Relaxed structures: Ru7Rh

In Ru7Rh, every Ru atom was replaced by Co, Mo or Pt. Each began in the structure of Ru7Rh, and the atoms and the lattice relaxed within its symmetry.

Ru7Rh (Amm2), relaxed in PBEsol (VASP):
{"group": "Amm2", "cell": {"a": 2.69, "b": 8.504, "c": 9.324}, "sites": [["Rh", "2b", 0.5, 0, 0.9585], ["Ru", "2a", 0, 0, 0.2086], ["Ru", "2a", 0, 0, 0.7074], ["Ru", "2b", 0.5, 0, 0.4587], ["Ru", "4d", 0, 0.2476, 0.5418], ["Ru", "4e", 0.5, 0.2486, 0.2916]]}

Pt7Rh (Amm2), held on the lattice of Ru7Rh, relaxed in PBEsol (VASP):
{"group": "Amm2", "cell": {"a": 2.69, "b": 8.504, "c": 9.324}, "sites": [["Pt", "2a", 0, 0, 0.2059], ["Pt", "2a", 0, 0, 0.7109], ["Pt", "2b", 0.5, 0, 0.459], ["Pt", "4d", 0, 0.2473, 0.0406], ["Pt", "4e", 0.5, 0.2491, 0.7923], ["Rh", "2b", 0.5, 0, 0.9584]]}
